Relaxed structures: TaNb6C7

The amount of Bi in TaNb6C7 was varied, by putting it in place of one Nb atom (site 1 of 3) in cells of 42 and 14 atoms. In each cell the atoms and the lattice relaxed.

Bi substituting for Nb (site 1 of 3) in TaNb6C7 (R-3m), 5.56% Bi, relaxed in PBE:
42
Lattice="0.0004 5.5284 0.0011 4.7879 -2.7639 0.0011 -1.6024 -0.9252 -18.265" pbc="T T T"
Nb 3.177 -1.842 -16.987
Nb 1.595 0.921 -16.986
Nb -0.006 3.672 -16.987
C -0.007 -0.004 -15.738
C 3.185 -0.002 -15.711
C 1.591 2.76 -15.711
Nb 1.585 -0.923 -14.454
Nb -0.007 1.834 -14.454
Nb 3.193 1.844 -14.451
C 3.122 -1.809 -13.135
C 1.657 0.957 -13.135
C -0.005 3.608 -13.135
Bi -0.003 -0.002 -11.761
Nb 3.188 -0.001 -11.744
Nb 1.593 2.762 -11.744
C 1.644 -0.952 -10.321
C 3.137 1.811 -10.32
C -0.002 1.9 -10.321
Ta 3.198 -1.848 -9.029
Ta 1.584 0.915 -9.029
Ta -0.002 3.693 -9.029
C -0.001 -0.001 -7.761
C 3.189 0 -7.786
C 1.595 2.762 -7.786
Nb 1.6 -0.926 -6.49
Nb -0.002 1.848 -6.49
Nb 3.187 1.84 -6.489
C 3.191 -1.844 -5.185
C 1.595 0.921 -5.185
C -0.001 3.685 -5.185
Nb -0.001 -0.001 -3.885
Nb 3.191 -0.001 -3.885
Nb 1.595 2.764 -3.885
C 1.594 -0.919 -2.61
C 0.001 1.84 -2.61
C 3.191 1.842 -2.609
Nb 3.191 -1.842 -1.336
Nb 1.596 0.922 -1.333
Nb 0 3.684 -1.336
C 0 0 -0.033
C 3.191 0 -0.032
C 1.596 2.764 -0.032

Bi substituting for Nb (site 1 of 3) in TaNb6C7 (R-3m), 16.7% Bi, relaxed in PBE:
14
Lattice="3.2088 0 0 -1.6044 -2.7789 0 0 1.8526 -18.8629" pbc="T T T"
Nb 1.604 0.926 -17.679
C 0 0 -16.409
Nb 1.604 -0.926 -15.159
C 1.604 0.926 -13.869
Bi 0 0 -12.16
C 1.604 -0.926 -10.339
Ta 0 -1.853 -9.115
C 0 0 -7.851
Nb 1.604 -0.926 -6.557
C 0 -1.853 -5.26
Nb 0 0 -3.973
C 1.604 -0.926 -2.693
Nb 0 -1.853 -1.417
C 0 0 -0.128
